Relaxed structures: C18H10F2N2O4

In C18H10F2N2O4, every O atom was replaced by S, Se or Te. Each began in the structure of C18H10F2N2O4, and the atoms and the lattice relaxed within its symmetry.

C18H10F2N2O4 (P-1), relaxed in r2SCAN+D3(BJ):
{"group": "P-1", "cell": {"a": 3.958, "b": 8.49, "c": 11.185, "alpha": 102.47, "beta": 98.37, "gamma": 99.4}, "sites": [["C", "2i", 0.0148, 0.7758, 0.0188], ["C", "2i", 0.0388, 0.8497, 0.4152], ["C", "2i", 0.0869, 0.8142, 0.9104], ["C", "2i", 0.0965, 0.2813, 0.2071], ["C", "2i", 0.1868, 0.0379, 0.6298], ["C", "2i", 0.2214, 0.899, 0.5391], ["C", "2i", 0.2441, 0.3621, 0.9898], ["C", "2i", 0.3544, 0.4159, 0.2176], ["C", "2i", 0.4312, 0.4585, 0.1086], ["F", "2i", 0.4214, 0.7996, 0.5775], ["H", "2i", 0.0325, 0.2477, 0.29], ["H", "2i", 0.1556, 0.8474, 0.1098], ["H", "2i", 0.1821, 0.3389, 0.798], ["H", "2i", 0.2859, 0.9197, 0.9137], ["H", "2i", 0.496, 0.4912, 0.3071], ["N", "2i", 0.32, 0.4093, 0.8868], ["O", "2i", 0.0567, 0.7201, 0.3411], ["O", "2i", 0.3275, 0.0721, 0.7407]]}

C18H10F2N2O4 (P-1), relaxed in rVV10:
{"group": "P-1", "cell": {"a": 3.969, "b": 8.527, "c": 11.253, "alpha": 102.09, "beta": 98.85, "gamma": 99.61}, "sites": [["C", "2i", 0.0162, 0.7778, 0.0181], ["C", "2i", 0.0376, 0.8487, 0.4168], ["C", "2i", 0.0879, 0.816, 0.9095], ["C", "2i", 0.0953, 0.2811, 0.2079], ["C", "2i", 0.1873, 0.0391, 0.6306], ["C", "2i", 0.2188, 0.899, 0.5414], ["C", "2i", 0.2428, 0.3611, 0.9901], ["C", "2i", 0.3537, 0.4167, 0.2181], ["C", "2i", 0.4309, 0.4587, 0.109], ["F", "2i", 0.4208, 0.7988, 0.5819], ["H", "2i", 0.0313, 0.2482, 0.2911], ["H", "2i", 0.158, 0.8504, 0.1091], ["H", "2i", 0.1804, 0.3375, 0.7978], ["H", "2i", 0.2864, 0.9224, 0.9126], ["H", "2i", 0.4951, 0.493, 0.3077], ["N", "2i", 0.3186, 0.4084, 0.8867], ["O", "2i", 0.0567, 0.7181, 0.3438], ["O", "2i", 0.3303, 0.0748, 0.7424]]}

C18H10F2N2S4 (P-1), relaxed in rVV10:
{"group": "P-1", "cell": {"a": 4.309, "b": 7.756, "c": 12.511, "alpha": 91.88, "beta": 99.68, "gamma": 102.05}, "sites": [["C", "2i", 0.0319, 0.8424, 0.4433], ["C", "2i", 0.0333, 0.7805, 0.0019], ["C", "2i", 0.0747, 0.2373, 0.1953], ["C", "2i", 0.1132, 0.84, 0.9038], ["C", "2i", 0.2041, 0.0616, 0.6025], ["C", "2i", 0.2196, 0.9053, 0.5455], ["C", "2i", 0.2324, 0.3585, 0.9982], ["C", "2i", 0.3422, 0.3749, 0.1968], ["C", "2i", 0.4225, 0.4375, 0.0989], ["F", "2i", 0.4343, 0.8107, 0.591], ["H", "2i", 0.0152, 0.1895, 0.2716], ["H", "2i", 0.1752, 0.8417, 0.0795], ["H", "2i", 0.188, 0.3671, 0.8294], ["H", "2i", 0.3216, 0.9475, 0.9043], ["H", "2i", 0.4938, 0.4336, 0.2733], ["N", "2i", 0.3163, 0.4249, 0.903], ["S", "2i", 0.1402, 0.6765, 0.3687], ["S", "2i", 0.4976, 0.8527, 0.285]]}

C18H10F2N2Se4 (P-1), relaxed in rVV10:
{"group": "P-1", "cell": {"a": 4.381, "b": 7.597, "c": 12.866, "alpha": 88.64, "beta": 80.36, "gamma": 76.7}, "sites": [["C", "2i", 0.0188, 0.1722, 0.5367], ["C", "2i", 0.0437, 0.2171, 0.9967], ["C", "2i", 0.0558, 0.7876, 0.8122], ["C", "2i", 0.1305, 0.1461, 0.0915], ["C", "2i", 0.2082, 0.9177, 0.4083], ["C", "2i", 0.217, 0.0877, 0.4462], ["C", "2i", 0.2272, 0.6429, 0.0024], ["C", "2i", 0.3271, 0.648, 0.81], ["C", "2i", 0.4136, 0.5735, 0.9045], ["F", "2i", 0.435, 0.1742, 0.393], ["H", "2i", 0.0075, 0.1544, 0.2615], ["H", "2i", 0.1826, 0.1634, 0.921], ["H", "2i", 0.2006, 0.6211, 0.1658], ["H", "2i", 0.3421, 0.0372, 0.0904], ["H", "2i", 0.4781, 0.5972, 0.7358], ["N", "2i", 0.3207, 0.5667, 0.0946], ["Se", "2i", 0.1036, 0.3873, 0.592], ["Se", "2i", 0.4787, 0.1932, 0.7083]]}

C18H10F2N2Te4 (P-1), relaxed in rVV10:
{"group": "P-1", "cell": {"a": 4.359, "b": 7.908, "c": 13.465, "alpha": 88.43, "beta": 80.7, "gamma": 78.74}, "sites": [["C", "2i", 0.0086, 0.165, 0.5371], ["C", "2i", 0.0122, 0.222, 0.0009], ["C", "2i", 0.0709, 0.7698, 0.8166], ["C", "2i", 0.0999, 0.1586, 0.0922], ["C", "2i", 0.2011, 0.9338, 0.41], ["C", "2i", 0.202, 0.0961, 0.4488], ["C", "2i", 0.243, 0.6401, 0.0002], ["C", "2i", 0.3277, 0.6329, 0.8165], ["C", "2i", 0.4143, 0.5662, 0.9077], ["F", "2i", 0.4082, 0.1918, 0.3979], ["H", "2i", 0.0065, 0.8214, 0.7454], ["H", "2i", 0.1402, 0.1639, 0.9297], ["H", "2i", 0.2334, 0.6328, 0.1557], ["H", "2i", 0.3003, 0.0518, 0.0923], ["H", "2i", 0.4688, 0.579, 0.7461], ["N", "2i", 0.3338, 0.5706, 0.0893], ["Te", "2i", 0.0756, 0.4014, 0.5978], ["Te", "2i", 0.4789, 0.1564, 0.7236]]}
